Relaxed structures: PtIn2

In PtIn2, one In atom in 16 was replaced by Li, Fe or Au. All runs used one cell of 24 atoms, in which the atoms and the lattice relaxed.

Li substituting for In in PtIn2 (Fm-3m), 1 in 16, relaxed in r2SCAN:
{"group": "F-43m", "cell": {"a": 12.778}, "sites": [["In", "4b", 0, 0, 0.5], ["In", "4c", 0.25, 0.25, 0.25], ["In", "4d", 0.25, 0.25, 0.75], ["In", "24f", 0, 0, 0.2446], ["In", "24g", 0.0016, 0.25, 0.75], ["Li", "4a", 0, 0, 0], ["Pt", "16e", 0.1245, 0.1245, 0.6245], ["Pt", "16e", 0.1271, 0.1271, 0.1271]]}

Li substituting for In in PtIn2 (Fm-3m), 1 in 16, relaxed in PBEsol:
{"group": "F-43m", "cell": {"a": 12.715}, "sites": [["In", "4b", 0, 0, 0.5], ["In", "4c", 0.25, 0.25, 0.25], ["In", "4d", 0.25, 0.25, 0.75], ["In", "24f", 0, 0, 0.2446], ["In", "24g", 0.0016, 0.25, 0.75], ["Li", "4a", 0, 0, 0], ["Pt", "16e", 0.1245, 0.1245, 0.6245], ["Pt", "16e", 0.127, 0.127, 0.127]]}

Li substituting for In in PtIn2 (Fm-3m), 1 in 16, relaxed in HSE06:
{"group": "F-43m", "cell": {"a": 12.783}, "sites": [["In", "4b", 0, 0, 0.5], ["In", "4c", 0.25, 0.25, 0.25], ["In", "4d", 0.25, 0.25, 0.75], ["In", "24f", 0, 0, 0.2448], ["In", "24g", 0.0016, 0.25, 0.75], ["Li", "4a", 0, 0, 0], ["Pt", "16e", 0.1246, 0.1246, 0.6246], ["Pt", "16e", 0.1271, 0.1271, 0.1271]]}

Fe substituting for In in PtIn2 (Fm-3m), 1 in 16, spin-polarized, relaxed in r2SCAN:
{"group": "F-43m", "cell": {"a": 12.748}, "sites": [["Fe", "4a", 0, 0, 0], ["In", "4b", 0, 0, 0.5], ["In", "4c", 0.25, 0.25, 0.25], ["In", "4d", 0.25, 0.25, 0.75], ["In", "24f", 0, 0, 0.2479], ["In", "24g", 0.0014, 0.25, 0.25], ["Pt", "16e", 0.1208, 0.1208, 0.1208], ["Pt", "16e", 0.1249, 0.1249, 0.6249]]}

Fe substituting for In in PtIn2 (Fm-3m), 1 in 16, spin-polarized, relaxed in PBEsol:
{"group": "F-43m", "cell": {"a": 12.677}, "sites": [["Fe", "4a", 0, 0, 0], ["In", "4b", 0, 0, 0.5], ["In", "4c", 0.25, 0.25, 0.25], ["In", "4d", 0.25, 0.25, 0.75], ["In", "24f", 0, 0, 0.2474], ["In", "24g", 0.0015, 0.25, 0.25], ["Pt", "16e", 0.1208, 0.1208, 0.1208], ["Pt", "16e", 0.1249, 0.1249, 0.6249]]}

Fe substituting for In in PtIn2 (Fm-3m), 1 in 16, spin-polarized, relaxed in HSE06:
{"group": "F-43m", "cell": {"a": 12.756}, "sites": [["Fe", "4a", 0, 0, 0], ["In", "4b", 0, 0, 0.5], ["In", "4c", 0.25, 0.25, 0.25], ["In", "4d", 0.25, 0.25, 0.75], ["In", "24f", 0, 0, 0.2482], ["In", "24g", 0.0016, 0.25, 0.25], ["Pt", "16e", 0.121, 0.121, 0.121], ["Pt", "16e", 0.125, 0.125, 0.625]]}

Au substituting for In in PtIn2 (Fm-3m), 1 in 16, relaxed in r2SCAN:
{"group": "F-43m", "cell": {"a": 12.78}, "sites": [["Au", "4a", 0, 0, 0], ["In", "4b", 0, 0, 0.5], ["In", "4c", 0.25, 0.25, 0.25], ["In", "4d", 0.25, 0.25, 0.75], ["In", "24f", 0, 0, 0.2455], ["In", "24g", 0.0009, 0.25, 0.75], ["Pt", "16e", 0.1247, 0.1247, 0.6247], ["Pt", "16e", 0.1269, 0.1269, 0.1269]]}

Au substituting for In in PtIn2 (Fm-3m), 1 in 16, relaxed in PBEsol:
{"group": "F-43m", "cell": {"a": 12.715}, "sites": [["Au", "4a", 0, 0, 0], ["In", "4b", 0, 0, 0.5], ["In", "4c", 0.25, 0.25, 0.25], ["In", "4d", 0.25, 0.25, 0.75], ["In", "24f", 0, 0, 0.2453], ["In", "24g", 0.0007, 0.25, 0.75], ["Pt", "16e", 0.1247, 0.1247, 0.6247], ["Pt", "16e", 0.1267, 0.1267, 0.1267]]}

Au substituting for In in PtIn2 (Fm-3m), 1 in 16, relaxed in HSE06:
{"group": "F-43m", "cell": {"a": 12.786}, "sites": [["Au", "4a", 0, 0, 0], ["In", "4b", 0, 0, 0.5], ["In", "4c", 0.25, 0.25, 0.25], ["In", "4d", 0.25, 0.25, 0.75], ["In", "24f", 0, 0, 0.2451], ["In", "24g", 0.0008, 0.25, 0.75], ["Pt", "16e", 0.1247, 0.1247, 0.6247], ["Pt", "16e", 0.1272, 0.1272, 0.1272]]}
